Relaxed structures: Ru2NiGe2Si

Hydrostatic pressure was applied to Ru2NiGe2Si. The atoms and the lattice relaxed at each pressure.

Ru2NiGe2Si (P3m1), unstable to distortion according to a learned potential, relaxed in r2SCAN (GPAW):
{"group": "P3m1", "cell": {"a": 4.143, "c": 5.27}, "sites": [["Ge", "1b", "1/3", "2/3", 0.1638], ["Ge", "1c", "2/3", "1/3", 0.8178], ["Ni", "1b", "1/3", "2/3", 0.6429], ["Ru", "1a", 0, 0, 0.0131], ["Ru", "1c", "2/3", "1/3", 0.3466], ["Si", "1a", 0, 0, 0.5158]]}

Ru2NiGe2Si (P3m1), at 3 GPa, relaxed in PBEsol (GPAW):
{"group": "P3m1", "cell": {"a": 4.149, "c": 5.142}, "sites": [["Ge", "1b", "1/3", "2/3", 0.1642], ["Ge", "1c", "2/3", "1/3", 0.8211], ["Ni", "1b", "1/3", "2/3", 0.6489], ["Ru", "1a", 0, 0, 0.0116], ["Ru", "1c", "2/3", "1/3", 0.3402], ["Si", "1a", 0, 0, 0.5141]]}

Ru2NiGe2Si (P3m1), at 6 GPa, relaxed in PBEsol (GPAW):
{"group": "P3m1", "cell": {"a": 4.133, "c": 5.115}, "sites": [["Ge", "1b", "1/3", "2/3", 0.1647], ["Ge", "1c", "2/3", "1/3", 0.8208], ["Ni", "1b", "1/3", "2/3", 0.6504], ["Ru", "1a", 0, 0, 0.0107], ["Ru", "1c", "2/3", "1/3", 0.3391], ["Si", "1a", 0, 0, 0.5143]]}

Ru2NiGe2Si (P3m1), at 9 GPa, relaxed in PBEsol (GPAW):
{"group": "P3m1", "cell": {"a": 4.118, "c": 5.091}, "sites": [["Ge", "1b", "1/3", "2/3", 0.1652], ["Ge", "1c", "2/3", "1/3", 0.8205], ["Ni", "1b", "1/3", "2/3", 0.6517], ["Ru", "1a", 0, 0, 0.01], ["Ru", "1c", "2/3", "1/3", 0.3382], ["Si", "1a", 0, 0, 0.5144]]}

Ru2NiGe2Si (P3m1), at 12 GPa, relaxed in PBEsol (GPAW):
{"group": "P3m1", "cell": {"a": 4.103, "c": 5.07}, "sites": [["Ge", "1b", "1/3", "2/3", 0.1656], ["Ge", "1c", "2/3", "1/3", 0.8203], ["Ni", "1b", "1/3", "2/3", 0.6527], ["Ru", "1a", 0, 0, 0.0095], ["Ru", "1c", "2/3", "1/3", 0.3374], ["Si", "1a", 0, 0, 0.5144]]}

Ru2NiGe2Si (P3m1), at 12 GPa, relaxed in r2SCAN (GPAW):
{"group": "P3m1", "cell": {"a": 4.096, "c": 5.121}, "sites": [["Ge", "1b", "1/3", "2/3", 0.166], ["Ge", "1c", "2/3", "1/3", 0.8184], ["Ni", "1b", "1/3", "2/3", 0.6505], ["Ru", "1a", 0, 0, 0.0088], ["Ru", "1c", "2/3", "1/3", 0.3401], ["Si", "1a", 0, 0, 0.5161]]}
